Relaxed structures: SnGe2SiO8

The amount of B in SnGe2SiO8 was varied, by putting it in place of one Ge atom (site 2 of 2) in cells of 36 and 24 atoms. In each cell the atoms and the lattice relaxed.

SnGe2SiO8 (Imm2), relaxed in SCAN (VASP):
{"group": "Imm2", "cell": {"a": 6.244, "b": 6.351, "c": 5.839}, "sites": [["Ge", "2a", 0, 0, 0.0023], ["Ge", "2b", 0, 0.5, 0.7498], ["O", "4c", 0.2025, 0.5, 0.5155], ["O", "4c", 0.2068, 0.5, 0.9849], ["O", "4d", 0, 0.1818, 0.2636], ["O", "4d", 0, 0.1855, 0.7375], ["Si", "2a", 0, 0, 0.4959], ["Sn", "2b", 0, 0.5, 0.2491]]}

B substituting for Ge (site 2 of 2) in SnGe2SiO8 (Imm2), 16.7% B, spin-polarized, relaxed in PBEsol (VASP):
36
Lattice="-6.2303 -0.0002 0.0178 0.0002 6.3371 -0.0006 3.141 -3.1676 -8.905" pbc="T T T"
Si 0.013 0 -8.873
O -1.828 0.001 -8.766
O 1.843 0.001 -8.798
O -0.008 -1.152 -7.502
O -0.01 1.151 -7.501
Ge -3.123 0.018 -7.358
Sn 0.023 3.168 -7.441
O -3.12 -1.916 -7.102
O -3.121 1.922 -7.109
O -1.83 -0.004 -5.986
Ge -0.005 -0.001 -5.981
O 1.819 -0.001 -5.996
Si -3.116 3.163 -5.884
O -1.262 3.169 -5.829
O 1.273 3.168 -5.811
O -3.101 2.019 -4.451
O 0.001 -1.182 -4.396
Sn -3.113 -0.004 -4.429
O -0.001 1.18 -4.397
Ge 0 3.169 -4.439
O -3.102 4.311 -4.45
Si -0.019 -0.001 -3.079
O -4.992 3.166 -3.017
O -1.243 3.167 -3.007
O -4.377 -0.001 -2.871
O -1.796 -0.002 -2.884
Ge -3.124 3.166 -2.95
O 0.07 1.094 -1.604
O 0.071 5.239 -1.604
Ge -3.052 -0.002 -1.462
O -3.142 1.995 -1.391
Sn 0.007 3.166 -1.432
O -3.143 4.339 -1.392
B -5.724 -0.002 -0.82
O -4.554 -0.001 -0.126
O -1.911 -0.002 -0.106

B substituting for Ge (site 2 of 2) in SnGe2SiO8 (Imm2), 16.7% B, spin-polarized, relaxed in SCAN (VASP):
36
Lattice="-6.2123 0.011 0.0209 -0.0113 6.3481 -0.013 3.1422 -3.1614 -8.8711" pbc="T T T"
Si 0.005 0.023 -8.838
O 1.838 0.029 -8.772
O -1.831 0.054 -8.739
O -0.009 -1.14 -7.487
O -0.019 1.17 -7.474
Sn -0.004 3.188 -7.422
Ge -3.136 0.246 -7.346
O -3.099 2.032 -7.112
O -2.986 -1.879 -7.022
O -1.855 -0.052 -5.989
Ge -0.009 0.004 -5.965
O 1.817 0.017 -5.985
Si -3.105 3.133 -5.821
O -1.255 3.18 -5.8
O 1.275 3.194 -5.811
O 0.003 -1.178 -4.382
Sn -3.119 -0.029 -4.418
O -0.015 1.178 -4.389
O -3.094 2.002 -4.434
Ge 0.008 3.18 -4.435
O -3.095 4.304 -4.436
Si -0.026 -0.004 -3.077
O -4.979 3.173 -3.007
O -1.239 3.165 -2.999
O -4.366 0.003 -2.865
O -1.793 -0.002 -2.884
Ge -3.114 3.165 -2.928
O 0.07 1.084 -1.603
O 0.057 5.24 -1.621
Ge -3.035 0.001 -1.452
O -3.143 2.009 -1.38
Sn 0.001 3.155 -1.438
O -3.137 4.354 -1.391
B -5.699 -0.008 -0.836
O -4.538 0.001 -0.142
O -1.911 0.015 -0.079

B substituting for Ge (site 2 of 2) in SnGe2SiO8 (Imm2), 25% B, spin-polarized, relaxed in PBEsol (VASP):
24
Lattice="0.03 -0.0001 -5.9439 -6.2227 -0.0004 0.0301 0.0004 6.3209 0.0001" pbc="T T T"
Si -3.117 3.165 -5.829
O -1.297 3.165 -5.77
O -4.939 3.165 -5.733
Sn -3.14 0.005 -4.48
O -3.127 2.02 -4.458
O -3.127 4.31 -4.458
Ge -0.034 3.163 -4.342
O -0.003 1.27 -4.232
O -0.003 5.06 -4.231
Si -0.051 0.005 -3.097
O -4.382 0.004 -2.871
O -1.837 0.005 -2.886
O -4.974 3.166 -2.925
Ge -3.136 3.165 -2.895
O -1.298 3.165 -2.916
Ge -3.067 0.004 -1.469
O -6.185 1.1 -1.516
O -6.185 5.231 -1.516
Sn -0.015 3.166 -1.362
O -3.157 1.99 -1.335
O -3.156 4.34 -1.335
B -5.74 0.005 -0.78
O -4.541 0.005 -0.121
O -1.927 0.005 -0.089
